Relaxed structures: SnGeO2

In SnGeO2, every Ge atom was replaced by Zn, Cd or Pb. Each began in the structure of SnGeO2, and the atoms and the lattice relaxed within its symmetry.

SnGeO2 (Cm), unstable to distortion according to a learned potential, relaxed in rev-vdW-DF2 (VASP):
{"group": "Cm", "cell": {"a": 4.95, "b": 4.592, "c": 11.667, "beta": 91.5}, "sites": [["Ge", "2a", 0.0687, 0, 0.0102], ["Ge", "2a", 0.4253, 0, 0.2189], ["O", "2a", 0.0155, 0.5, 0.5501], ["O", "2a", 0.0345, 0, 0.1757], ["O", "2a", 0.4594, 0, 0.0534], ["O", "2a", 0.4907, 0.5, 0.6793], ["Sn", "2a", 0.0638, 0.5, 0.7352], ["Sn", "2a", 0.4421, 0.5, 0.4942]]}

SnZnO2 (C2/m), unstable to distortion according to a learned potential, relaxed in rev-vdW-DF2 (VASP):
{"group": "C2/m", "cell": {"a": 6.065, "b": 3.508, "c": 11.793, "beta": 100.14}, "sites": [["O", "4i", 0.134, 0.5, 0.4041], ["O", "4i", 0.1897, 0, 0.0665], ["Sn", "4i", 0.1191, 0, 0.8611], ["Zn", "4i", 0.1983, 0.5, 0.5923]]}

SnCdO2 (Cm), unstable to distortion according to a learned potential, relaxed in rev-vdW-DF2 (VASP):
{"group": "Cm", "cell": {"a": 4.749, "b": 4.635, "c": 11.371, "beta": 93.44}, "sites": [["Cd", "2a", 0.3737, 0, 0.7816], ["Cd", "2a", 0.4076, 0.5, 0.9896], ["O", "2a", 0.3761, 0.5, 0.7809], ["O", "2a", 0.3802, 0, 0.3185], ["O", "2a", 0.3811, 0.5, 0.4517], ["O", "2a", 0.4044, 0, 0.9908], ["Sn", "2a", 0.3207, 0.5, 0.2607], ["Sn", "2a", 0.4392, 0, 0.5093]]}

SnPbO2 (Cm), unstable to distortion according to a learned potential, relaxed in rev-vdW-DF2 (VASP):
{"group": "Cm", "cell": {"a": 5.081, "b": 4.808, "c": 12.181, "beta": 92.33}, "sites": [["O", "2a", 0.0108, 0.5, 0.4486], ["O", "2a", 0.0356, 0, 0.8173], ["O", "2a", 0.0484, 0.5, 0.9537], ["O", "2a", 0.4542, 0.5, 0.3219], ["Pb", "2a", 0.0047, 0, 0.0018], ["Pb", "2a", 0.4815, 0, 0.7692], ["Sn", "2a", 0.0276, 0.5, 0.2731], ["Sn", "2a", 0.4373, 0.5, 0.4974]]}

SnCdO2 (Cm), held on the lattice of SnGeO2, relaxed in rev-vdW-DF2 (VASP):
{"group": "Cm", "cell": {"a": 4.949, "b": 4.592, "c": 11.664, "beta": 91.5}, "sites": [["Cd", "2a", 0.2408, 0.5, 0.0134], ["Cd", "2a", 0.2586, 0, 0.2158], ["O", "2a", 0.2375, 0, 0.6795], ["O", "2a", 0.2442, 0, 0.0128], ["O", "2a", 0.2555, 0.5, 0.2163], ["O", "2a", 0.263, 0.5, 0.5498], ["Sn", "2a", 0.1866, 0, 0.4934], ["Sn", "2a", 0.3139, 0.5, 0.7359]]}
